Relaxed structures: CsTiBr3

In CsTiBr3, a fraction x of the Ti atoms was replaced by Mg. Every composition used one cell of 10 atoms with 2 of these sites, and the atoms and the lattice relaxed.

CsTiBr3 (P63/mmc), spin-polarized, unstable to distortion according to a learned potential, relaxed in SCAN (VASP) (doubtful):
{"group": "P6_3/mmc", "cell": {"a": 7.705, "c": 6.169}, "sites": [["Br", "6h", 0.1646, 0.3292, 0.25], ["Cs", "2d", "1/3", "2/3", 0.75], ["Ti", "2a", 0, 0, 0]]}

Cs2MgTiBr6 (P-3m1), spin-polarized, relaxed in SCAN (VASP):
{"group": "P-3m1", "cell": {"a": 7.645, "c": 6.421}, "sites": [["Br", "6i", 0.1615, 0.323, 0.2484], ["Cs", "2d", "1/3", "2/3", 0.7483], ["Mg", "1a", 0, 0, 0], ["Ti", "1b", 0, 0, 0.5]]}

CsMgBr3 (P63/mmc), relaxed in PBE (Quantum ESPRESSO):
{"group": "P6_3/mmc", "cell": {"a": 7.816, "c": 6.616}, "sites": [["Br", "6h", 0.1573, 0.3147, 0.25], ["Cs", "2d", "1/3", "2/3", 0.75], ["Mg", "2a", 0, 0, 0]]}

CsMgBr3 (P63/mmc), relaxed in SCAN (VASP):
{"group": "P6_3/mmc", "cell": {"a": 7.63, "c": 6.48}, "sites": [["Br", "6h", 0.1598, 0.3197, 0.25], ["Cs", "2d", "1/3", "2/3", 0.75], ["Mg", "2a", 0, 0, 0]]}
